Relaxed structures from a DFT study of Al on Si's site in SiO2 (P3221)

They can include metastable forms and reference structures, such as a clean host or a free molecule. Learned potentials proposed many of the starting structures, and made any amorphous part.

A periodic cell (AlO48Si23, charge +2, net moment 3 μB), relaxed in HSE06:
72
Lattice="-4.9196 -8.521 0 -9.8392 0 0 0 0 -10.8317" pbc="T T T"
Si -13.443 -6.246 -10.816
Si -8.495 -6.242 -10.829
O -11.966 -6.006 -10.217
O -7.029 -6.016 -10.197
O -9.524 -1.82 -10.239
O -4.612 -1.701 -10.188
O -9.497 -6.711 -9.651
O -7.045 -2.517 -9.69
O -2.155 -2.482 -9.672
O -4.56 -6.759 -9.611
Si -8.531 -2.431 -9.15
Si -10.969 -6.497 -9.053
Si -6.046 -6.517 -9.025
Si -3.61 -2.217 -9.035
O -11.539 -7.874 -8.41
O -6.556 -7.898 -8.377
O -9.007 -3.737 -8.371
O -4.148 -3.602 -8.409
O -10.953 -5.408 -7.855
O -5.981 -5.398 -7.85
O -8.659 -1.28 -7.945
O -3.535 -1.124 -7.857
Si -5.064 -4.231 -7.263
Si -7.506 -8.508 -7.225
Si -10.007 -4.295 -7.193
Al -7.635 -0.001 -7.239
O -8.445 -7.373 -6.578
O -10.896 -3.1 -6.602
O -6.016 -3.09 -6.597
O -13.567 -7.28 -6.463
O -4.104 -4.767 -6.056
O -1.649 -0.607 -6.063
O -9.081 -4.89 -6.03
O -6.612 -0.656 -5.932
Si -8.539 -6.274 -5.41
Si -5.986 -2.09 -5.353
Si -10.973 -1.989 -5.432
Si -3.619 -6.083 -5.301
O -7.09 -5.994 -4.756
O -4.547 -1.822 -4.757
O -9.491 -1.728 -4.829
O -11.978 -5.981 -4.746
O -9.544 -6.806 -4.265
O -4.623 -6.699 -4.22
O -2.087 -2.504 -4.238
O -7.082 -2.438 -4.242
Si -10.968 -6.533 -3.58
Si -6.124 -6.49 -3.577
Si -3.533 -2.288 -3.569
Si -8.578 -2.23 -3.596
O -11.557 -7.907 -2.991
O -6.587 -7.889 -2.963
O -4.064 -3.68 -2.956
O -9.07 -3.624 -2.988
O -10.877 -5.435 -2.413
O -5.994 -5.363 -2.443
O -3.507 -1.154 -2.431
O -8.495 -1.12 -2.443
Si -12.474 -8.498 -1.798
Si -7.518 -8.506 -1.793
Si -9.96 -4.268 -1.798
Si -5.034 -4.242 -1.786
O -13.402 -7.35 -1.161
O -8.451 -7.362 -1.158
O -10.922 -3.132 -1.172
O -5.958 -3.061 -1.204
O -4.155 -4.865 -0.595
O -9 -4.842 -0.634
O -6.63 -0.595 -0.63
O -1.647 -0.603 -0.642
Si -6.043 -1.963 -0.031
Si -1.193 -2.008 -0.03

A periodic cell (AlO48Si23, charge +1, net moment 2 μB), relaxed in HSE06:
72
Lattice="-4.9196 -8.521 0 -9.8392 0 0 0 0 -10.8317" pbc="T T T"
O -9.526 -1.868 -10.277
O -11.992 -6.063 -10.208
O -7.003 -5.987 -10.19
O -4.644 -1.713 -10.163
O -9.466 -6.669 -9.68
O -7.073 -2.568 -9.707
O -2.173 -2.497 -9.691
O -4.57 -6.764 -9.614
Si -10.914 -6.415 -9.093
Si -8.551 -2.369 -9.102
Si -6.042 -6.497 -9
Si -3.614 -2.222 -9.034
O -11.438 -7.888 -8.457
O -6.575 -7.871 -8.366
O -9.072 -3.752 -8.444
O -4.128 -3.599 -8.367
O -8.541 -1.255 -7.955
O -3.535 -1.107 -7.873
O -10.935 -5.442 -7.829
O -5.97 -5.378 -7.836
Al -12.661 -8.498 -7.236
Si -7.509 -8.505 -7.215
Si -9.971 -4.272 -7.213
Si -5.045 -4.226 -7.213
O -8.452 -7.374 -6.567
O -10.898 -3.115 -6.599
O -6.033 -3.074 -6.583
O -13.439 -7.228 -6.494
O -6.491 -0.696 -6.143
O -1.664 -0.624 -6.062
O -9.054 -4.887 -6.05
O -4.158 -4.74 -5.974
Si -8.539 -6.269 -5.395
Si -10.972 -2.001 -5.431
Si -3.636 -6.135 -5.334
Si -6.014 -2.085 -5.324
O -9.502 -1.743 -4.812
O -7.103 -5.998 -4.728
O -12.004 -5.929 -4.71
O -4.572 -1.811 -4.73
O -9.578 -6.796 -4.28
O -4.617 -6.644 -4.166
O -7.079 -2.461 -4.209
O -2.104 -2.509 -4.247
Si -11.007 -6.522 -3.59
Si -6.091 -6.472 -3.563
Si -3.543 -2.29 -3.565
Si -8.569 -2.246 -3.6
O -11.566 -7.92 -2.998
O -6.572 -7.878 -2.952
O -9.096 -3.636 -3.002
O -4.07 -3.673 -2.935
O -10.872 -5.473 -2.38
O -6.047 -5.351 -2.401
O -8.501 -1.143 -2.434
O -3.505 -1.142 -2.439
Si -12.48 -8.519 -1.804
Si -7.495 -8.515 -1.797
Si -9.977 -4.271 -1.806
Si -5.056 -4.242 -1.789
O -13.41 -7.369 -1.164
O -10.973 -3.17 -1.184
O -5.954 -3.049 -1.205
O -8.42 -7.368 -1.143
O -8.98 -4.833 -0.665
O -1.641 -0.631 -0.651
O -4.159 -4.872 -0.598
O -6.642 -0.597 -0.615
Si -3.644 -6.266 -0.002
Si -8.447 -6.209 -0.028
Si -11.008 -2.037 -0.035
Si -6.08 -1.985 -0.007

A periodic cell (AlO48Si23, charge +1, net moment 2 μB), relaxed in DD-RSH-CAM:
72
Lattice="-4.9196 -8.521 0 -9.8392 0 0 0 0 -10.8317" pbc="T T T"
O -7.094 -6.041 -10.152
O -12.027 -5.929 -10.232
O -9.594 -1.867 -10.216
O -4.668 -1.718 -10.131
O -9.571 -6.677 -9.742
O -4.619 -6.734 -9.685
O -7.099 -2.499 -9.741
O -2.218 -2.476 -9.717
Si -8.552 -2.387 -9.173
Si -11.004 -6.413 -9.112
Si -6.054 -6.486 -9.032
Si -3.623 -2.194 -9.025
O -11.563 -7.731 -8.456
O -6.522 -7.829 -8.317
O -8.968 -3.58 -8.259
O -4.142 -3.529 -8.336
O -10.881 -5.293 -7.975
O -8.55 -1.126 -8.013
O -5.946 -5.342 -7.922
O -3.47 -1.069 -7.913
Al -12.284 -8.511 -7.209
Si -7.456 -8.511 -7.216
Si -9.965 -4.267 -7.194
Si -5.049 -4.228 -7.24
O -8.389 -7.425 -6.526
O -10.865 -3.153 -6.517
O -5.969 -3.197 -6.469
O -13.487 -7.375 -6.428
O -4.06 -4.915 -6.166
O -9.07 -4.971 -6.092
O -1.613 -0.673 -6.107
O -6.637 -0.759 -5.958
Si -8.547 -6.308 -5.408
Si -10.975 -2.017 -5.4
Si -3.643 -6.117 -5.263
Si -6.085 -2.089 -5.319
O -12.026 -6.016 -4.7
O -7.144 -6.026 -4.711
O -9.539 -1.77 -4.747
O -4.649 -1.84 -4.689
O -9.595 -6.791 -4.309
O -2.17 -2.472 -4.279
O -4.683 -6.644 -4.222
O -7.109 -2.58 -4.203
Si -10.978 -6.525 -3.583
Si -6.138 -6.453 -3.561
Si -3.588 -2.254 -3.583
Si -8.538 -2.247 -3.589
O -11.521 -7.859 -2.926
O -6.573 -7.826 -2.904
O -9.088 -3.575 -2.92
O -4.064 -3.622 -2.912
O -10.849 -5.409 -2.466
O -6.016 -5.301 -2.478
O -8.434 -1.099 -2.488
O -3.487 -1.107 -2.482
Si -12.441 -8.513 -1.8
Si -7.496 -8.517 -1.801
Si -9.964 -4.273 -1.797
Si -5.041 -4.236 -1.806
O -13.354 -7.406 -1.115
O -8.408 -7.407 -1.119
O -10.937 -3.208 -1.122
O -5.923 -3.091 -1.147
O -8.993 -4.896 -0.69
O -4.172 -4.93 -0.678
O -1.65 -0.684 -0.699
O -6.604 -0.647 -0.672
Si -8.511 -6.261 -0.018
Si -3.619 -6.259 -0.011
Si -1.213 -2.055 -0.04
Si -6.053 -1.982 -0.024
